SrCaI3Br (C2/m)

SrCaI3Br was built from SrCaI4 (P2/m) by replacing 25% of the I by Br in an ordered pattern.

The geometry is from r2SCAN+D3(BJ) (our DFT code, 500 eV cutoff) under symmetry constraints. Values from the hybrid HSE06+D3 (VASP) and rVV10 (our DFT code) follow a separate relaxation.

Computing times, on virtual CPUs of a shared Intel Xeon server
Method | k-points | One run
r2SCAN+D3(BJ) (our DFT code) | 4×4×4 | 2.2 min on 2 CPUs
r2SCAN+D3(BJ) (VASP) | 4×4×4 | not given
rVV10 (our DFT code) | 4×4×4 | 2.5 min on 1 CPU
r2SCAN (VASP) | 4×4×4 | not given
HLE17 (VASP) | 4×4×4 | not given
HSE06+D3 (VASP) | 2×2×2 | not given
M05 (VASP) | 2×2×2 | not given
One run is the wall time to compute the 12-atom cell from scratch, at fixed geometry with those k-points, plus any analysis of its bands, orbitals and charges, which differs between methods. Semilocal runs correct the energies, forces and stresses of HSE06+D3 (VASP) for a coarse k-mesh, and a single run's time leaves them out.

Spin-orbit coupling is left out of the properties listed below, though the crystal holds I. The formation energy's elemental references include the Br2 molecule and the I2 molecule. HSE06+D3 (VASP): In tests on layered crystals, this functional mostly had a layer's own lattice within 1%, but put the layers 2 to 3% too far apart. The HSE06+D3 k-mesh is coarse, which can put its gap about 0.1 eV off.

The crystal is monoclinic (C2/m). Its primitive cell in extended XYZ format, in Å:
12
Lattice="4.5625 -0.0382 -6.9167 4.5625 0.0382 6.9167 -4.5625 -7.8984 -0.0736" pbc="T T T"
Ca -2.281 -3.983 -0.01
Ca 2.281 -3.916 -0.063
Sr 0.051 0 0
Sr 4.511 0 0
I 4.52 -5.184 1.741
I 0.042 -5.184 1.741
I -0.042 -2.715 -1.815
I 4.605 -2.715 -1.815
I 6.844 -1.406 1.806
I 2.281 -6.492 -1.88
Br 2.281 -1.454 1.488
Br -2.281 -6.445 -1.562

Property | r2SCAN+D3(BJ) | HSE06+D3 | rVV10
Band gap (eV) | 4.22 | 4.94 | 3.44
Formation energy (eV/atom) | −2.248 | n/a | −2.104
Volume per atom (Å³) | 41.54 | 43.02 | 40.87
Bulk modulus (GPa) | n/a | n/a | 15

In r2SCAN+D3(BJ) the gap is direct in this ordered cell; the valence edge is mainly I p; the conduction edge is mainly Ca d and Sr d. Local-orbital LDA in the program SIESTA disagrees on the volume per atom, giving 37.43 Å³.

At 0 K, r2SCAN+D3(BJ) finds no imaginary vibration at the zone centre.